Crystal record: Sc6GaB2Al3N12 (P31m)

This crystal was derived from Sc2GaAlN4 (P3m1; itself made from AlN by substitution) by replacing 66.7% of the Ga by B in an ordered pattern.

Method
VASP relaxed the cell in PBEsol, with PBE PAW potentials (B, N, Al, Sc_sv, Ga_d), a 520 eV cutoff, Gaussian smearing of 0.02 eV. A copy was also relaxed with the machine-learned potential SevenNet-0.

Computing times, on virtual CPUs of a shared server
Method | k-points | One run
PBEsol (VASP) | 4×4×2 | 3.3 min on 1 CPU
SevenNet-0 | n/a | under 1 s on 1 CPU
One run is the wall time to compute the 24-atom cell from scratch, at fixed geometry with those k-points, plus any analysis of its bands, orbitals and charges, which differs between methods.

A machine-learned potential finds that this structure, once disturbed, distorts and gains at least 143 meV per atom.

Properties
Method | Band gap (eV) | Formation energy (eV/atom) | Volume per atom (Å³) | Harmonic-mean electron mass (m_e)
PBEsol | 2.24 | −1.258 | 11.52 | 0.454
SevenNet-0 | n/a | −1.186 | 11.70 | n/a

In PBEsol the gap is nearly direct in this ordered cell; the valence edge is mainly N p.

Stability
At 0 K, SevenNet-0 finds it unstable, with imaginary vibration at the zone centre (down to 281i cm⁻¹).

Structure
The crystal is trigonal, P31m (No. 157), with a = 5.566 Å, c = 10.306 Å. Its sites are N 2b (1/3, 2/3, 0.4255), 1a (0, 0, 0.4377), 3c (0, 0.3925, 0.2243), 2b (1/3, 2/3, 0.9363), 1a (0, 0, 0.9512), 3c (0, 0.3313, 0.6614); Al 3c (0, 0.3349, 0.4787); Sc 2b (1/3, 2/3, 0.7346), 1a (0, 0, 0.7402), 3c (0, 0.3425, 0.0188); B 2b (1/3, 2/3, 0.2770); Ga 1a (0, 0, 0.2545). Sc has 4 N at 2.01 to 2.17 Å; Al has 4 N at 1.88 to 1.93 Å; Ga has 4 N at 1.89 to 2.21 Å.